Relaxed structures: Ni3Sn

Biaxial strain was applied to Ni3Sn in the (10-10) plane. Positive strain is tensile. The atoms and the rest of the lattice relaxed, so that the only stress is the imposed one.

Ni3Sn (P63/mmc), relaxed in MS0 (VASP):
{"group": "P6_3/mmc", "cell": {"a": 5.2, "c": 4.198}, "sites": [["Ni", "6h", 0.1593, 0.3186, 0.25], ["Sn", "2d", "1/3", "2/3", 0.75]]}

Ni3Sn (P63/mmc), -1.6% biaxial strain in the (10-10) plane, relaxed in r2SCAN (our DFT code):
{"group": "Cmcm", "cell": {"a": 5.161, "b": 9.214, "c": 4.141}, "sites": [["Ni", "4c", 0, 0.1594, 0.75], ["Ni", "8g", 0.2401, 0.0784, 0.25], ["Sn", "4c", 0, 0.3317, 0.25]]}

Ni3Sn (P63/mmc), -1.6% biaxial strain in the (10-10) plane, relaxed in PBEsol (our DFT code):
{"group": "Cmcm", "cell": {"a": 5.147, "b": 9.193, "c": 4.126}, "sites": [["Ni", "4c", 0, 0.1594, 0.75], ["Ni", "8g", 0.2402, 0.0784, 0.25], ["Sn", "4c", 0, 0.3317, 0.25]]}

Ni3Sn (P63/mmc), -1.6% biaxial strain in the (10-10) plane, relaxed in r2SCAN+rVV10 (our DFT code):
{"group": "Cmcm", "cell": {"a": 5.142, "b": 9.178, "c": 4.126}, "sites": [["Ni", "4c", 0, 0.1596, 0.75], ["Ni", "8g", 0.2402, 0.0784, 0.25], ["Sn", "4c", 0, 0.3317, 0.25]]}

Ni3Sn (P63/mmc), -1.6% biaxial strain in the (10-10) plane, relaxed in HSE06 (our DFT code):
{"group": "Cmcm", "cell": {"a": 5.144, "b": 9.182, "c": 4.148}, "sites": [["Ni", "4c", 0, 0.1615, 0.75], ["Ni", "8g", 0.2421, 0.079, 0.25], ["Sn", "4c", 0, 0.3319, 0.25]]}

Ni3Sn (P63/mmc), -0.8% biaxial strain in the (10-10) plane, relaxed in r2SCAN (our DFT code):
{"group": "Cmcm", "cell": {"a": 5.203, "b": 9.147, "c": 4.174}, "sites": [["Ni", "4c", 0, 0.1595, 0.75], ["Ni", "8g", 0.2396, 0.0791, 0.25], ["Sn", "4c", 0, 0.3326, 0.25]]}

Ni3Sn (P63/mmc), -0.8% biaxial strain in the (10-10) plane, relaxed in PBEsol (our DFT code):
{"group": "Cmcm", "cell": {"a": 5.189, "b": 9.124, "c": 4.16}, "sites": [["Ni", "4c", 0, 0.1595, 0.75], ["Ni", "8g", 0.2397, 0.0791, 0.25], ["Sn", "4c", 0, 0.3326, 0.25]]}

Ni3Sn (P63/mmc), -0.8% biaxial strain in the (10-10) plane, relaxed in r2SCAN+rVV10 (our DFT code):
{"group": "Cmcm", "cell": {"a": 5.184, "b": 9.112, "c": 4.159}, "sites": [["Ni", "4c", 0, 0.1596, 0.75], ["Ni", "8g", 0.2397, 0.0791, 0.25], ["Sn", "4c", 0, 0.3326, 0.25]]}

Ni3Sn (P63/mmc), -0.8% biaxial strain in the (10-10) plane, relaxed in HSE06 (our DFT code):
{"group": "Cmcm", "cell": {"a": 5.186, "b": 9.117, "c": 4.182}, "sites": [["Ni", "4c", 0, 0.1612, 0.75], ["Ni", "8g", 0.242, 0.0798, 0.25], ["Sn", "4c", 0, 0.3326, 0.25]]}

Ni3Sn (P63/mmc), +0.8% biaxial strain in the (10-10) plane, relaxed in r2SCAN (our DFT code):
{"group": "Cmcm", "cell": {"a": 5.287, "b": 9.025, "c": 4.242}, "sites": [["Ni", "4c", 0, 0.1594, 0.75], ["Ni", "8g", 0.2388, 0.0803, 0.25], ["Sn", "4c", 0, 0.334, 0.25]]}

Ni3Sn (P63/mmc), +0.8% biaxial strain in the (10-10) plane, relaxed in PBEsol (our DFT code):
{"group": "Cmcm", "cell": {"a": 5.273, "b": 8.999, "c": 4.227}, "sites": [["Ni", "4c", 0, 0.1595, 0.75], ["Ni", "8g", 0.2389, 0.0803, 0.25], ["Sn", "4c", 0, 0.3341, 0.25]]}

Ni3Sn (P63/mmc), +0.8% biaxial strain in the (10-10) plane, relaxed in r2SCAN+rVV10 (our DFT code):
{"group": "Cmcm", "cell": {"a": 5.267, "b": 8.992, "c": 4.227}, "sites": [["Ni", "4c", 0, 0.1595, 0.75], ["Ni", "8g", 0.2389, 0.0804, 0.25], ["Sn", "4c", 0, 0.3341, 0.25]]}

Ni3Sn (P63/mmc), +0.8% biaxial strain in the (10-10) plane, relaxed in HSE06 (our DFT code):
{"group": "Cmcm", "cell": {"a": 5.27, "b": 8.996, "c": 4.25}, "sites": [["Ni", "4c", 0, 0.1609, 0.75], ["Ni", "8g", 0.2415, 0.0812, 0.25], ["Sn", "4c", 0, 0.334, 0.25]]}

Ni3Sn (P63/mmc), +1.6% biaxial strain in the (10-10) plane, relaxed in r2SCAN (our DFT code):
{"group": "Cmcm", "cell": {"a": 5.329, "b": 8.968, "c": 4.275}, "sites": [["Ni", "4c", 0, 0.1594, 0.75], ["Ni", "8g", 0.2385, 0.0809, 0.25], ["Sn", "4c", 0, 0.3347, 0.25]]}

Ni3Sn (P63/mmc), +1.6% biaxial strain in the (10-10) plane, relaxed in PBEsol (our DFT code):
{"group": "Cmcm", "cell": {"a": 5.314, "b": 8.942, "c": 4.261}, "sites": [["Ni", "4c", 0, 0.1595, 0.75], ["Ni", "8g", 0.2385, 0.0809, 0.25], ["Sn", "4c", 0, 0.3347, 0.25]]}

Ni3Sn (P63/mmc), +1.6% biaxial strain in the (10-10) plane, relaxed in r2SCAN+rVV10 (our DFT code):
{"group": "Cmcm", "cell": {"a": 5.309, "b": 8.935, "c": 4.26}, "sites": [["Ni", "4c", 0, 0.1595, 0.75], ["Ni", "8g", 0.2386, 0.081, 0.25], ["Sn", "4c", 0, 0.3347, 0.25]]}

Ni3Sn (P63/mmc), +1.6% biaxial strain in the (10-10) plane, relaxed in MS0 (VASP):
{"group": "Cmcm", "cell": {"a": 5.283, "b": 8.884, "c": 4.265}, "sites": [["Ni", "4c", 0, 0.1594, 0.75], ["Ni", "8g", 0.2383, 0.0814, 0.25], ["Sn", "4c", 0, 0.335, 0.25]]}

Ni3Sn (P63/mmc), +1.6% biaxial strain in the (10-10) plane, relaxed in HSE06 (our DFT code):
{"group": "Cmcm", "cell": {"a": 5.312, "b": 8.94, "c": 4.283}, "sites": [["Ni", "4c", 0, 0.1606, 0.75], ["Ni", "8g", 0.2414, 0.0819, 0.25], ["Sn", "4c", 0, 0.3345, 0.25]]}

Ni3Sn (P63/mmc), +1.6% biaxial strain in the (10-10) plane, relaxed in LDA (CP2K):
{"group": "Cmcm", "cell": {"a": 5.271, "b": 8.859, "c": 4.204}, "sites": [["Ni", "4c", 0, 0.1589, 0.75], ["Ni", "8g", 0.2367, 0.0803, 0.25], ["Sn", "4c", 0, 0.3347, 0.25]]}

Ni3Sn (P63/mmc), +1.6% biaxial strain in the (10-10) plane, other dimensions held, relaxed in r2SCAN (our DFT code):
{"group": "Cmcm", "cell": {"a": 5.329, "b": 9.084, "c": 4.275}, "sites": [["Ni", "4c", 0, 0.1593, 0.75], ["Ni", "8g", 0.2385, 0.0802, 0.25], ["Sn", "4c", 0, 0.3341, 0.25]]}

Ni3Sn (P63/mmc), +1.6% biaxial strain in the (10-10) plane, other dimensions held, relaxed in PBEsol (our DFT code):
{"group": "Cmcm", "cell": {"a": 5.314, "b": 9.06, "c": 4.261}, "sites": [["Ni", "4c", 0, 0.1594, 0.75], ["Ni", "8g", 0.2385, 0.0802, 0.25], ["Sn", "4c", 0, 0.3341, 0.25]]}

Ni3Sn (P63/mmc), +1.6% biaxial strain in the (10-10) plane, other dimensions held, relaxed in r2SCAN+rVV10 (our DFT code):
{"group": "Cmcm", "cell": {"a": 5.309, "b": 9.051, "c": 4.26}, "sites": [["Ni", "4c", 0, 0.1593, 0.75], ["Ni", "8g", 0.2386, 0.0803, 0.25], ["Sn", "4c", 0, 0.3341, 0.25]]}

Ni3Sn (P63/mmc), +1.6% biaxial strain in the (10-10) plane, other dimensions held, relaxed in HSE06 (our DFT code):
{"group": "Cmcm", "cell": {"a": 5.312, "b": 9.055, "c": 4.283}, "sites": [["Ni", "4c", 0, 0.1608, 0.75], ["Ni", "8g", 0.2414, 0.0812, 0.25], ["Sn", "4c", 0, 0.334, 0.25]]}
